Computed properties of CsKCrF6 (F-43m)

This crystal was derived from CsKMoF6 (F-43m; itself made from Cs2MoCl6 by substitution) by replacing Mo by Cr.

We optimised the atoms and lattice with plane-wave LDA in VASP, keeping the symmetry. For comparison we relaxed it with the machine-learned potential CHGNet 0.3.0.

Computing times, on virtual CPUs of a shared server
Method | k-points | One run
LDA (VASP) | 6×6×6 | 3 min on 1 CPU
CHGNet 0.3.0 | n/a | under 1 s on 1 CPU
One run is the wall time to compute the 9-atom cell from scratch, at fixed geometry with those k-points, plus any analysis of its bands, orbitals and charges, which differs between methods.

LDA often misses the gap of magnetic compounds like this one. The density of states is a broadened average over interpolated bands, and can be 20% or more from the value at the Fermi level itself. Bulk CsKCrF6 was computed with parallel spins. At its relaxed geometry under LDA, one antiparallel start ends within 15 meV per magnetic atom, so the true order is left open.

Cubic, F-43m (No. 216), with a = 8.318 Å
F 24f (0, 0, 0.218)
K 4c (1/4, 1/4, 1/4)
Cr 4a (0, 0, 0)
Cs 4d (1/4, 1/4, 3/4)

Method | Formation energy (eV/atom) | Spin moment per atom (μB) | Volume per atom (Å³) | Density of states at E_F (states/eV per atom)
LDA | −2.910 | 0.22 | 15.99 | 0.82
CHGNet 0.3.0 | n/a | n/a | 19.22 | n/a

It has no band gap in LDA, and the states at the Fermi level are mainly Cr d and F p.

At 0 K, CHGNet 0.3.0 finds it unstable, with imaginary vibration at the zone centre (down to 25i cm⁻¹).